Computed properties of W3MoSi8 (P4/mmm)

The starting structure is that of WSi2 (I4/mmm), with 1/4 of the W replaced by Mo in one ordered arrangement.

We optimised the atoms and lattice with plane-wave r2SCAN in our DFT code, keeping the symmetry. For comparison we relaxed it with PBEsol (our DFT code).

Computing times, on virtual CPUs of a shared AMD EPYC server
Method | k-points | One run
r2SCAN (our DFT code) | 9×9×2 | 31 s on 1 CPU
PBEsol (our DFT code) | 9×9×2 | 26 s on 1 CPU
r2SCAN+SOC (our DFT code) | 9×9×2 | 66 s on 1 CPU
HLE17 (VASP) | 9×9×2 | not given
HSE06 (our DFT code) | 9×9×2 | 32 s on 4 CPUs
PBEsol+DMFT (w2dynamics) | 12×12×2 | not given
One run is the wall time to compute the 12-atom cell from scratch, at fixed geometry with those k-points, plus any analysis of its bands, orbitals and charges, which differs between methods. DMFT's k-points and times are for primitive cells, which can have fewer atoms, and one run covers its bands and all the iterations of its loop.

The resistivity is only the part that phonons cause in a perfect, ordered crystal, by the Boltzmann equation with harmonic phonons and no thermal expansion. In tests, half of 74 compounds measured 1.1 to 2 times r2SCAN's value, or 1.2 to 2.1 times PBEsol's, in part from their defects. A quarter measured more, carbides often several times as much, and a few about a third less than was computed. Spin-orbit coupling is left out, and can matter with W: in tests with Ta, W, Re, Ir and Pt, leaving it out put the resistivity 4 to 36% low. The mean over directions is the inverse of the mean conductivity, and is near a polycrystal's value.

The crystal is tetragonal (P4/mmm). Its primitive cell in extended XYZ format, in Å:
12
Lattice="3.2099 0 0 0 3.2099 0 0 0 15.6109" pbc="T T T"
Si 0 0 2.613
Si 0 0 5.19
Si 1.605 1.605 6.518
Si 1.605 1.605 9.093
Si 0 0 10.421
Si 0 0 12.998
Si 1.605 1.605 14.327
Si 1.605 1.605 1.284
Mo 0 0 0
W 1.605 1.605 3.904
W 0 0 7.805
W 1.605 1.605 11.707

Formation energy (eV/atom): r2SCAN gives −0.354, PBEsol gives −0.489
Volume per atom (Å³): r2SCAN gives 13.40, PBEsol gives 13.34
Resistivity from phonons at 300 K (mean over directions), in μΩ cm: r2SCAN gives 12.5, PBEsol gives 12.7
Bulk modulus (GPa): PBEsol gives 229

It has no band gap in r2SCAN, and the states at the Fermi level are mainly W d and Si p. It has none in HSE06 either. Dynamical mean-field theory (PBEsol+DMFT in w2dynamics; U = 3.2 eV and J = 0.53 eV on Mo d) describes the paramagnet at 600 K. Such results depend on U and J. The paramagnet is a Fermi liquid. It has a mass enhancement of 1.0 and no large unscreened d moment.

At 0 K, r2SCAN finds no imaginary vibration in a supercell of 384 atoms.